Relaxed structures: Ga4PAs2Sb

In Ga4PAs2Sb, every Ga atom was replaced by Al or In. Each began in the structure of Ga4PAs2Sb, and the atoms and the lattice relaxed within its symmetry.

Ga4PAs2Sb (I-4), relaxed in LDA (GPAW):
{"group": "I-4", "cell": {"a": 5.686, "c": 11.358}, "sites": [["As", "2b", 0, 0, 0.5], ["As", "2d", 0, 0.5, 0.75], ["Ga", "8g", 0.2329, 0.7549, 0.369], ["P", "2c", 0, 0.5, 0.25], ["Sb", "2a", 0, 0, 0]]}

Al4PAs2Sb (I-4), relaxed in LDA (GPAW):
{"group": "I-4", "cell": {"a": 5.701, "c": 11.381}, "sites": [["Al", "8g", 0.2316, 0.7563, 0.3683], ["As", "2b", 0, 0, 0.5], ["As", "2d", 0, 0.5, 0.75], ["P", "2c", 0, 0.5, 0.25], ["Sb", "2a", 0, 0, 0]]}

In4PAs2Sb (I-4), relaxed in LDA (GPAW):
{"group": "I-4", "cell": {"a": 6.067, "c": 12.124}, "sites": [["As", "2b", 0, 0, 0.5], ["As", "2d", 0, 0.5, 0.75], ["In", "8g", 0.2336, 0.7549, 0.3689], ["P", "2c", 0, 0.5, 0.25], ["Sb", "2a", 0, 0, 0]]}

Al4PAs2Sb (I-4), held on the lattice of Ga4PAs2Sb, relaxed in LDA (GPAW):
{"group": "I-4", "cell": {"a": 5.686, "c": 11.358}, "sites": [["Al", "8g", 0.2315, 0.7563, 0.3682], ["As", "2b", 0, 0, 0.5], ["As", "2d", 0, 0.5, 0.75], ["P", "2c", 0, 0.5, 0.25], ["Sb", "2a", 0, 0, 0]]}
